PbPr2Sc2O7 (I4/mmm)

PbPr2Sc2O7 was modelled from SrPr2Sc2O7 (I4/mmm) by replacing Sr by Pb.

Method
We optimised the atoms and lattice with plane-wave PBEsol in VASP, keeping the symmetry. We then ran BEEF-vdW (VASP) on the result. For comparison we relaxed it with the machine-learned potential MACE-MPA-0.

Computing times, on virtual CPUs of a shared AMD EPYC server
Method | k-points | One run
PBEsol (VASP) | 8×8×8 | 6.6 min on 16 CPUs
BEEF-vdW (VASP) | 8×8×8 | 18 min on 6 CPUs
HSE06 (VASP) | 5×5×5 | 4.1 h on 16 CPUs
MACE-MPA-0 | n/a | under 1 s on 1 CPU
One run is the wall time to compute the 12-atom cell from scratch, at fixed geometry with those k-points, plus any analysis of its bands, orbitals and charges, which differs between methods.

A machine-learned potential finds that this structure, once disturbed, distorts and gains at least 53 meV per atom. PBEsol often misses the gap of magnetic compounds like this one. PBEsol: Without U the 4f levels lie too near the Fermi level. BEEF-vdW: Without U the 4f levels lie too near the Fermi level. BEEF-vdW is a GGA with nonlocal correlation for dispersion forces, fitted with surface chemistry in mind. The spins were started parallel, and another order may lie lower.

Structure
The crystal is tetragonal (I4/mmm). Its primitive cell in POSCAR format:
PbPr2Sc2O7
1.0
0 -4.0093 0
-4.0093 0 0
2.0046 -2.0046 -10.2595
O Sc Pb Pr
7 2 1 2
Direct
0.5 0.5 0
0.29 0.71 0.42
0.71 0.29 0.58
0.6127 0.8873 0.7745
0.3873 0.1127 0.2255
0.1127 0.3873 0.7745
0.8873 0.6127 0.2255
0.4002 0.5998 0.1996
0.5998 0.4002 0.8004
0 0 0
0.1843 0.8157 0.6314
0.8157 0.1843 0.3686

Properties
Method | Formation energy (eV/atom) | Spin moment per atom (μB) | Volume per atom (Å³) | Bulk modulus (GPa)
PBEsol | −3.050 | 0.33 | 13.74 | n/a
MACE-MPA-0 | −3.121 | n/a | 14.44 | 145
BEEF-vdW | n/a | 0.33 | n/a | n/a

It has no band gap in PBEsol, and the states at the Fermi level are mainly Pr f.

Stability
At 0 K, MACE-MPA-0 finds it unstable, with imaginary vibration at the zone centre (down to 117i cm⁻¹).